Crystal record: Co2PtNi2 (R3m)

The starting structure is that of Ni (Fm-3m), with 2/5 of the Ni replaced by Co and 1/5 of the Ni replaced by Pt in one ordered arrangement.

Method
Structure relaxed by PBEsol in a DFT program. Relaxed separately: the machine-learned potential SevenNet-l3i5.

Computing times, on virtual CPUs of a shared Intel Xeon (Granite Rapids) server
Method | k-points | One run
PBEsol | 17×17×17 | 1.9 min on 12 CPUs
SevenNet-l3i5 | n/a | under 1 s on 1 CPU
One run is the wall time to compute the 5-atom cell from scratch, at fixed geometry with those k-points, plus any analysis of its bands, orbitals and charges, which differs between methods.

The density of states is a broadened average over interpolated bands, and can be 20% or more from the value at the Fermi level itself. Bulk Co2PtNi2 was computed with parallel spins. At its relaxed geometry under PBEsol, the lower of two antiparallel starts ends within 15 meV per magnetic atom, so the true order is left open.

Structure
The crystal is trigonal, R3m (No. 160, hexagonal axes), with a = 2.568 Å, c = 30.550 Å. Its sites are Co 3a (0, 0, 0.0009), 3a (0, 0, 0.6052); Ni 3a (0, 0, 0.3984), 3a (0, 0, 0.7954); Pt 3a (0, 0, 0.2002).

Properties
Formation energy (eV/atom): PBEsol gives 0.048, SevenNet-l3i5 gives 0.040
Spin moment per atom (μB): PBEsol gives 0.97
Volume per atom (Å³): PBEsol gives 11.63, SevenNet-l3i5 gives 12.07
Bulk modulus (GPa): SevenNet-l3i5 gives 160
Density of states at E_F (states/eV per atom): PBEsol gives 1.22

It has no band gap in PBEsol, and the states at the Fermi level are mainly Ni d and Co d.

Stability
At 0 K, SevenNet-l3i5 finds it unstable, with imaginary vibration in a supercell of 80 atoms (down to 39i cm⁻¹). In PBEsol it is unstable against its elements.